Crystal record: ZnGeSe3 (R3c)

The starting structure is that of ZnSnO3 (R3c), with O replaced by Se and Sn replaced by Ge.

The geometry is from PBEsol (GPAW, 550 eV cutoff) under symmetry constraints. Values from the machine-learned potential MACE-MPA-0 follow a separate relaxation.

Computing times, on virtual CPUs of a shared server
Method | k-points | One run
PBEsol (GPAW) | 6×6×6 | 3.2 min on 4 CPUs
MACE-MPA-0 | n/a | under 1 s on 1 CPU
One run is the wall time to compute the 10-atom cell from scratch, at fixed geometry with those k-points, plus any analysis of its bands, orbitals and charges, which differs between methods.

A machine-learned potential finds that this structure, once disturbed, distorts and gains at least 168 meV per atom.

Property | Method and value
Formation energy (eV/atom) | PBEsol gives −0.220, MACE-MPA-0 gives −0.201
Volume per atom (Å³) | PBEsol gives 21.20, MACE-MPA-0 gives 22.60

It has no band gap in PBEsol.

At 0 K, MACE-MPA-0 finds it unstable against strain.

data_ZnGeSe3
_symmetry_space_group_name_H-M 'R3c'
_symmetry_Int_Tables_number 161
_cell_length_a 6.474
_cell_length_b 6.474
_cell_length_c 17.521
_cell_angle_alpha 90
_cell_angle_beta 90
_cell_angle_gamma 120
loop_
_atom_site_label
_atom_site_fract_x
_atom_site_fract_y
_atom_site_fract_z
Zn1 0 0 0.2037
Ge1 0 0 0.4933
Se1 0.0022 0.2997 0.1015

Zn has 6 Se at 2.55 to 2.64 Å; Ge has 6 Se at 2.49 to 2.71 Å.